Relaxed structures: Ti2N2O

Films of Ti2N2O with (010) faces were cut to different thicknesses. Each has the bulk's composition, and bare surfaces. The in-plane lattice was held at the bulk's, and all atoms relaxed.

Ti2N2O (Cmc21), relaxed in HSE06 (our DFT code):
{"group": "Cmc2_1", "cell": {"a": 10.013, "b": 5.985, "c": 5.406}, "sites": [["N", "8b", 0.2264, 0.1106, 0.8936], ["O", "4a", 0, 0.1963, 0.2615], ["Ti", "8b", 0.1778, 0.156, 0.2293]]}

Ti2N2O (Cmc21), relaxed in LDA (CP2K):
{"group": "Cmc2_1", "cell": {"a": 9.971, "b": 5.881, "c": 5.395}, "sites": [["N", "8b", 0.2276, 0.1046, 0.896], ["O", "4a", 0, 0.2, 0.2597], ["Ti", "8b", 0.1779, 0.161, 0.2278]]}

The (010) surface of Ti2N2O (Cmc21), 6.0 Å film, relaxed in HSE06 (our DFT code):
20
Lattice="10.0145 0 0 0 5.4064 0 0 0 18.3284" pbc="T T F"
O 5.007 4.224 6.253
Ti 3.305 3.876 6.82
Ti 6.709 3.876 6.82
N 2.975 2.195 7.081
N 7.04 2.195 7.081
N 2.742 4.826 8.297
N 7.272 4.826 8.297
Ti 3.255 1.24 8.639
Ti 6.759 1.24 8.639
O 5.007 1.316 9.074
O 0 4.019 9.255
Ti 1.752 3.943 9.689
Ti 8.263 3.943 9.689
N 2.265 2.123 10.031
N 7.75 2.123 10.031
N 2.033 4.898 11.248
N 7.982 4.898 11.248
Ti 1.702 1.173 11.508
Ti 8.313 1.173 11.508
O 0 1.521 12.075

The (010) surface of Ti2N2O (Cmc21), 6.0 Å film, relaxed in r2SCAN (our DFT code):
20
Lattice="10.041 0 0 0 5.4184 0 0 0 18.3284" pbc="T T F"
O 5.02 4.258 6.249
Ti 3.313 3.892 6.805
Ti 6.728 3.892 6.805
N 3.008 2.189 7.059
N 7.033 2.189 7.059
N 2.768 4.825 8.307
N 7.273 4.825 8.307
Ti 3.27 1.241 8.633
Ti 6.771 1.241 8.633
O 5.02 1.328 9.103
O 0 4.037 9.226
Ti 1.751 3.95 9.696
Ti 8.29 3.95 9.696
N 2.252 2.116 10.022
N 7.789 2.116 10.022
N 2.013 4.898 11.269
N 8.028 4.898 11.269
Ti 1.708 1.183 11.523
Ti 8.333 1.183 11.523
O 0 1.549 12.079

The (010) surface of Ti2N2O (Cmc21), 6.0 Å film, relaxed in LDA (CP2K):
20
Lattice="9.9695 0 0 0 5.3951 0 0 0 18.3284" pbc="T T F"
O 4.985 4.237 6.309
Ti 3.283 3.881 6.829
Ti 6.687 3.881 6.829
N 2.997 2.186 7.116
N 6.973 2.186 7.116
N 2.735 4.817 8.303
N 7.234 4.817 8.303
Ti 3.25 1.227 8.663
Ti 6.72 1.227 8.663
O 4.985 1.292 9.135
O 0 3.989 9.193
Ti 1.735 3.925 9.666
Ti 8.234 3.925 9.666
N 2.249 2.119 10.026
N 7.72 2.119 10.026
N 1.988 4.884 11.213
N 7.982 4.884 11.213
Ti 1.702 1.184 11.5
Ti 8.268 1.184 11.5
O 0 1.54 12.019

The (010) surface of Ti2N2O (Cmc21), 9.0 Å film, relaxed in HSE06 (our DFT code):
30
Lattice="10.0145 0 0 0 5.4064 0 0 0 21.3191" pbc="T T F"
O 5.007 4.238 6.281
Ti 3.298 3.89 6.83
Ti 6.716 3.89 6.83
N 2.955 2.209 7.076
N 7.059 2.209 7.076
N 2.715 4.83 8.307
N 7.299 4.83 8.307
Ti 3.248 1.252 8.631
Ti 6.767 1.252 8.631
O 5.007 1.323 9.025
O 0 4.092 9.428
Ti 1.774 3.916 9.708
Ti 8.241 3.916 9.708
N 2.241 2.111 10.016
N 7.773 2.111 10.016
N 2.241 4.814 11.303
N 7.773 4.814 11.303
Ti 1.774 1.213 11.611
Ti 8.241 1.213 11.611
O 0 1.389 11.891
O 5.007 4.026 12.294
Ti 3.248 3.956 12.688
Ti 6.767 3.956 12.688
N 2.715 2.127 13.012
N 7.299 2.127 13.012
N 2.955 4.912 14.243
N 7.059 4.912 14.243
Ti 3.298 1.187 14.489
Ti 6.716 1.187 14.489
O 5.007 1.535 15.038

The (010) surface of Ti2N2O (Cmc21), 9.0 Å film, relaxed in r2SCAN (our DFT code):
30
Lattice="10.041 0 0 0 5.4184 0 0 0 21.3191" pbc="T T F"
O 5.02 4.277 6.27
Ti 3.307 3.906 6.807
Ti 6.734 3.906 6.807
N 2.996 2.202 7.048
N 7.045 2.202 7.048
N 2.736 4.83 8.305
N 7.305 4.83 8.305
Ti 3.263 1.252 8.62
Ti 6.778 1.252 8.62
O 5.02 1.326 9.055
O 0 4.12 9.408
Ti 1.777 3.926 9.71
Ti 8.264 3.926 9.71
N 2.231 2.109 9.999
N 7.81 2.109 9.999
N 2.231 4.818 11.32
N 7.81 4.818 11.32
Ti 1.777 1.217 11.609
Ti 8.264 1.217 11.609
O 0 1.411 11.911
O 5.02 4.035 12.264
Ti 3.263 3.962 12.699
Ti 6.778 3.962 12.699
N 2.736 2.121 13.014
N 7.305 2.121 13.014
N 2.996 4.911 14.271
N 7.045 4.911 14.271
Ti 3.307 1.196 14.512
Ti 6.734 1.196 14.512
O 5.02 1.567 15.049

The (010) surface of Ti2N2O (Cmc21), 9.0 Å film, relaxed in LDA (CP2K):
30
Lattice="9.9695 0 0 0 5.3951 0 0 0 21.3191" pbc="T T F"
O 4.985 4.261 6.357
Ti 3.278 3.899 6.859
Ti 6.692 3.899 6.859
N 2.987 2.206 7.147
N 6.983 2.206 7.147
N 2.695 4.829 8.322
N 7.275 4.829 8.322
Ti 3.244 1.238 8.689
Ti 6.726 1.238 8.689
O 4.985 1.281 9.126
O 0 4.076 9.426
Ti 1.767 3.899 9.705
Ti 8.202 3.899 9.705
N 2.231 2.109 10.043
N 7.739 2.109 10.043
N 2.231 4.807 11.276
N 7.739 4.807 11.276
Ti 1.767 1.201 11.614
Ti 8.202 1.201 11.614
O 0 1.379 11.893
O 4.985 3.979 12.193
Ti 3.244 3.935 12.63
Ti 6.726 3.935 12.63
N 2.695 2.131 12.997
N 7.275 2.131 12.997
N 2.987 4.903 14.172
N 6.983 4.903 14.172
Ti 3.278 1.201 14.46
Ti 6.692 1.201 14.46
O 4.985 1.564 14.962

The (010) surface of Ti2N2O (Cmc21), 12.0 Å film, relaxed in HSE06 (our DFT code):
40
Lattice="10.0145 0 0 0 5.4064 0 0 0 24.3097" pbc="T T F"
O 5.007 4.249 6.287
Ti 3.298 3.897 6.832
Ti 6.717 3.897 6.832
N 2.957 2.214 7.072
N 7.057 2.214 7.072
N 2.713 4.835 8.31
N 7.302 4.835 8.31
Ti 3.248 1.259 8.627
Ti 6.767 1.259 8.627
O 5.007 1.329 9.021
O 0 4.109 9.452
Ti 1.776 3.924 9.718
Ti 8.238 3.924 9.718
N 2.241 2.117 10.012
N 7.773 2.117 10.012
N 2.266 4.814 11.312
N 7.748 4.814 11.312
Ti 1.778 1.219 11.607
Ti 8.237 1.219 11.607
O 0 1.382 11.865
O 5.007 4.086 12.445
Ti 3.23 3.922 12.703
Ti 6.785 3.922 12.703
N 2.741 2.11 12.998
N 7.274 2.11 12.998
N 2.766 4.821 14.298
N 7.248 4.821 14.298
Ti 3.231 1.221 14.592
Ti 6.783 1.221 14.592
O 5.007 1.405 14.858
O 0 4.033 15.288
Ti 1.76 3.962 15.683
Ti 8.255 3.962 15.683
N 2.295 2.132 16
N 7.72 2.132 16
N 2.05 4.917 17.238
N 7.964 4.917 17.238
Ti 1.709 1.194 17.477
Ti 8.305 1.194 17.477
O 0 1.546 18.023

The (010) surface of Ti2N2O (Cmc21), 12.0 Å film, relaxed in r2SCAN (our DFT code):
40
Lattice="10.041 0 0 0 5.4184 0 0 0 24.3097" pbc="T T F"
O 5.02 4.286 6.268
Ti 3.307 3.912 6.801
Ti 6.734 3.912 6.801
N 2.998 2.207 7.038
N 7.042 2.207 7.038
N 2.733 4.835 8.3
N 7.308 4.835 8.3
Ti 3.262 1.258 8.611
Ti 6.779 1.258 8.611
O 5.02 1.332 9.047
O 0 4.138 9.426
Ti 1.779 3.934 9.711
Ti 8.262 3.934 9.711
N 2.229 2.115 9.988
N 7.812 2.115 9.988
N 2.26 4.818 11.319
N 7.781 4.818 11.319
Ti 1.781 1.223 11.601
Ti 8.26 1.223 11.601
O 0 1.401 11.88
O 5.02 4.11 12.43
Ti 3.239 3.933 12.709
Ti 6.801 3.933 12.709
N 2.761 2.109 12.991
N 7.28 2.109 12.991
N 2.791 4.824 14.322
N 7.25 4.824 14.322
Ti 3.241 1.225 14.599
Ti 6.8 1.225 14.599
O 5.02 1.429 14.884
O 0 4.041 15.263
Ti 1.758 3.967 15.699
Ti 8.283 3.967 15.699
N 2.287 2.126 16.01
N 7.754 2.126 16.01
N 2.022 4.916 17.271
N 8.019 4.916 17.271
Ti 1.714 1.202 17.508
Ti 8.327 1.202 17.508
O 0 1.576 18.042

The (010) surface of Ti2N2O (Cmc21), 12.0 Å film, relaxed in LDA (CP2K):
40
Lattice="9.9695 0 0 0 5.3951 0 0 0 24.3097" pbc="T T F"
O 4.985 4.269 6.388
Ti 3.276 3.907 6.884
Ti 6.693 3.907 6.884
N 2.985 2.214 7.172
N 6.984 2.214 7.172
N 2.688 4.838 8.345
N 7.281 4.838 8.345
Ti 3.242 1.245 8.712
Ti 6.727 1.245 8.712
O 4.985 1.287 9.145
O 0 4.097 9.481
Ti 1.77 3.908 9.735
Ti 8.199 3.908 9.735
N 2.232 2.118 10.069
N 7.737 2.118 10.069
N 2.27 4.811 11.298
N 7.7 4.811 11.298
Ti 1.771 1.205 11.637
Ti 8.199 1.205 11.637
O 0 1.358 11.889
O 4.985 4.056 12.421
Ti 3.214 3.903 12.672
Ti 6.756 3.903 12.672
N 2.715 2.114 13.012
N 7.255 2.114 13.012
N 2.753 4.816 14.241
N 7.217 4.816 14.241
Ti 3.214 1.211 14.574
Ti 6.755 1.211 14.574
O 4.985 1.399 14.829
O 0 3.985 15.165
Ti 1.742 3.942 15.597
Ti 8.227 3.942 15.597
N 2.297 2.14 15.965
N 7.673 2.14 15.965
N 1.999 4.911 17.138
N 7.97 4.911 17.138
Ti 1.709 1.209 17.426
Ti 8.261 1.209 17.426
O 0 1.572 17.922
